Relaxed structures: NbWS4

In NbWS4, one S atom in 24 (site 3 of 8) was replaced by As or Se. All runs used one cell of 36 atoms, in which the atoms and the lattice relaxed.

NbWS4 (started in R3m), relaxed in HSE06+D3(BJ):
{"group": "Cm", "cell": {"a": 5.532, "b": 3.194, "c": 23.44, "beta": 94.51}, "sites": [["Nb", "2a", 0.0001, 0, 0.0001], ["Nb", "2a", 0.2501, 0.5, 0.2505], ["S", "2a", 0.061, 0, 0.183], ["S", "2a", 0.0617, 0.5, 0.6852], ["S", "2a", 0.1055, 0.5, 0.8164], ["S", "2a", 0.106, 0, 0.3182], ["S", "2a", 0.3109, 0, 0.9326], ["S", "2a", 0.3116, 0.5, 0.435], ["S", "2a", 0.3553, 0.5, 0.5661], ["S", "2a", 0.356, 0, 0.0677], ["W", "2a", 0.0001, 0.5, 0.5005], ["W", "2a", 0.2503, 0, 0.7507]]}

As substituting for S (site 3 of 8) in NbWS4 (R3m), 1 in 24, relaxed in r2SCAN+D3(BJ):
36
Lattice="0 5.6255 -0.0002 -4.8716 2.8128 -0.0001 0 -1.8762 24.3961" pbc="T T T"
Nb 0 0 0.008
Nb -1.624 2.812 0.008
Nb -3.248 5.625 0.008
S -1.624 0.937 1.589
S -3.248 3.75 1.589
S 0 3.75 1.589
S -3.248 1.875 4.54
S 0 1.875 4.54
S -1.624 4.687 4.54
W -1.624 0.937 6.073
W -3.248 3.75 6.073
W 0 3.75 6.073
S -3.248 1.875 7.604
S 0 1.875 7.604
S -1.624 4.688 7.604
S 0 0 10.635
S -1.623 2.812 10.635
S -3.248 5.626 10.635
W -3.248 1.877 12.167
W -4.87 4.687 12.167
W -1.625 4.687 12.167
S -0.001 0 13.699
S -1.623 2.813 13.699
S -3.248 5.627 13.699
As -3.248 3.75 16.521
S -1.624 0.936 16.732
S 0 3.749 16.732
Nb -0.008 -0.008 18.326
Nb -1.615 2.805 18.326
Nb -3.248 5.64 18.327
S -1.623 0.937 19.92
S -0.001 3.749 19.92
S -3.248 3.75 19.868
S -3.248 1.874 22.822
S 0 1.873 22.823
S -1.624 4.686 22.823

As substituting for S (site 3 of 8) in NbWS4 (R3m), 1 in 24, relaxed in rVV10 (doubtful: it relaxed to a cell whose proportions differ from the given one's by over 8%):
36
Lattice="0 5.6996 -0.0004 -4.9358 2.8498 -0.0002 0 -1.9016 24.6046" pbc="T T T"
Nb 0 -0.002 0.018
Nb -1.645 2.848 0.018
Nb -3.291 5.698 0.018
S -1.645 0.949 1.62
S -3.291 3.798 1.62
S 0 3.798 1.62
S -3.291 1.899 4.571
S 0 1.899 4.571
S -1.645 4.749 4.57
W -1.645 0.949 6.128
W -3.291 3.799 6.128
W 0 3.799 6.128
S -3.291 1.9 7.684
S 0 1.899 7.684
S -1.645 4.749 7.684
S -0.001 -0.001 10.692
S -1.644 2.849 10.692
S -3.291 5.7 10.691
W -3.291 1.902 12.249
W -4.934 4.748 12.249
W -1.647 4.748 12.249
S -0.002 -0.001 13.806
S -1.643 2.849 13.806
S -3.291 5.702 13.806
As -3.291 3.799 16.617
S -1.645 0.95 16.88
S 0 3.799 16.88
Nb -0.007 -0.005 18.501
Nb -1.638 2.845 18.501
Nb -3.291 5.71 18.501
S -1.645 0.95 20.111
S -3.291 3.8 20.06
S 0 3.799 20.11
S -3.291 1.897 23.018
S 0 1.896 23.018
S -1.646 4.746 23.018

As substituting for S (site 3 of 8) in NbWS4 (R3m), 1 in 24, relaxed in HSE06+D3(BJ) (doubtful: this method may have relaxed the cell to another structure than the given one):
36
Lattice="0 5.5339 0.0017 -4.7791 2.7669 0.0008 0 -1.8373 23.4691" pbc="T T T"
Nb 0 0.004 0.012
Nb -1.593 2.771 0.013
Nb -3.186 5.539 0.015
S -1.593 0.928 1.592
S -3.186 3.695 1.592
S 0 3.695 1.593
S -3.186 1.852 4.305
S 0 1.852 4.305
S -1.593 4.619 4.306
W -1.593 0.929 5.84
W -3.186 3.696 5.84
W 0 3.696 5.84
S -3.186 1.852 7.373
S 0 1.851 7.373
S -1.593 4.618 7.374
S -0.001 0.012 10.169
S -1.592 2.779 10.169
S -3.186 5.547 10.17
W -3.186 1.859 11.704
W -4.776 4.622 11.706
W -1.596 4.622 11.706
S 0 0.012 13.237
S -1.593 2.779 13.238
S -3.186 5.547 13.239
As -3.186 3.687 15.796
S -1.585 0.895 16.033
S -0.008 3.662 16.034
Nb -4.711 2.707 17.636
Nb -1.661 2.707 17.636
Nb -3.186 5.61 17.653
S -1.565 0.906 19.225
S -3.186 3.698 19.197
S -0.028 3.673 19.226
S -3.186 1.86 21.9
S -4.778 4.625 21.903
S -1.594 4.625 21.903

Se substituting for S (site 3 of 8) in NbWS4 (R3m), 1 in 24, relaxed in r2SCAN+D3(BJ):
36
Lattice="0 5.6321 -0.0002 -4.8776 2.8161 -0.0001 0 -1.8784 24.4114" pbc="T T T"
Nb 0 -0.001 0.009
Nb -1.626 2.815 0.009
Nb -3.252 5.632 0.009
S -1.626 0.938 1.588
S -3.252 3.754 1.588
S 0 3.754 1.588
S -3.252 1.877 4.542
S 0 1.877 4.542
S -1.626 4.693 4.542
W -1.626 0.938 6.074
W -3.252 3.754 6.074
W 0 3.754 6.074
S -3.252 1.877 7.603
S 0 1.877 7.603
S -1.626 4.693 7.603
S -0.001 -0.001 10.63
S -1.625 2.815 10.63
S -3.252 5.633 10.63
W -3.252 1.879 12.161
W -4.876 4.693 12.161
W -1.627 4.693 12.161
S -0.003 -0.002 13.692
S -1.623 2.814 13.691
S -3.252 5.636 13.691
Se -3.252 3.754 16.596
S -1.626 0.938 16.763
S 0 3.754 16.763
Nb -0.012 -0.008 18.349
Nb -1.613 2.808 18.349
Nb -3.252 5.646 18.349
S -1.626 0.938 19.929
S -3.252 3.754 19.894
S 0 3.754 19.929
S -3.252 1.876 22.84
S 0 1.876 22.84
S -1.626 4.692 22.84

Se substituting for S (site 3 of 8) in NbWS4 (R3m), 1 in 24, relaxed in rVV10 (doubtful: it relaxed to a cell whose proportions differ from the given one's by over 8%):
36
Lattice="0 5.7097 -0.0003 -4.9448 2.8549 -0.0002 0 -1.9046 24.5758" pbc="T T T"
Nb 0 -0.001 0.016
Nb -1.648 2.854 0.016
Nb -3.297 5.709 0.017
S -1.648 0.951 1.617
S -3.297 3.805 1.617
S 0 3.806 1.617
S -3.297 1.903 4.568
S 0 1.903 4.568
S -1.648 4.757 4.568
W -1.648 0.951 6.124
W -3.297 3.806 6.124
W 0 3.806 6.124
S -3.297 1.903 7.677
S 0 1.903 7.677
S -1.648 4.758 7.677
S -0.001 -0.001 10.677
S -1.647 2.854 10.677
S -3.297 5.71 10.677
W -3.297 1.905 12.232
W -4.943 4.757 12.232
W -1.65 4.757 12.232
S -0.004 -0.002 13.787
S -1.644 2.853 13.787
S -3.297 5.714 13.787
Se -3.297 3.806 16.681
S -1.648 0.951 16.86
S 0 3.806 16.86
Nb -0.014 -0.008 18.47
Nb -1.635 2.847 18.469
Nb -3.297 5.725 18.469
S -3.297 3.806 20.032
S -1.648 0.951 20.071
S 0 3.806 20.071
S -3.297 1.901 22.99
S -4.944 4.755 22.99
S -1.649 4.755 22.99

Se substituting for S (site 3 of 8) in NbWS4 (R3m), 1 in 24, relaxed in HSE06+D3(BJ):
36
Lattice="0 5.5387 -0.0001 -4.7967 2.7693 -0.0001 0 -1.8469 23.4629" pbc="T T T"
Nb 0 0 0.011
Nb -1.599 2.769 0.011
Nb -3.198 5.539 0.013
S -1.598 0.924 1.587
S -3.198 3.692 1.587
S -0.001 3.693 1.587
S -3.198 1.846 4.305
S 0 1.846 4.305
S -1.599 4.615 4.304
W -1.599 0.923 5.838
W -3.198 3.692 5.838
W 0 3.692 5.838
S -3.198 1.846 7.368
S 0 1.846 7.368
S -1.599 4.616 7.368
S -0.001 -0.001 10.154
S -1.598 2.768 10.153
S -3.198 5.539 10.153
W -3.198 1.848 11.685
W -4.795 4.614 11.685
W -1.601 4.614 11.685
S -0.005 -0.003 13.217
S -1.594 2.766 13.217
S -3.198 5.544 13.217
Se -3.198 3.692 15.895
S -1.599 0.922 16.051
S 0 3.692 16.051
Nb -0.012 -0.008 17.638
Nb -1.587 2.762 17.638
Nb -3.198 5.553 17.638
S -1.599 0.923 19.216
S -3.198 3.692 19.185
S 0 3.692 19.216
S -3.198 1.847 21.895
S -4.796 4.614 21.895
S -1.6 4.614 21.895
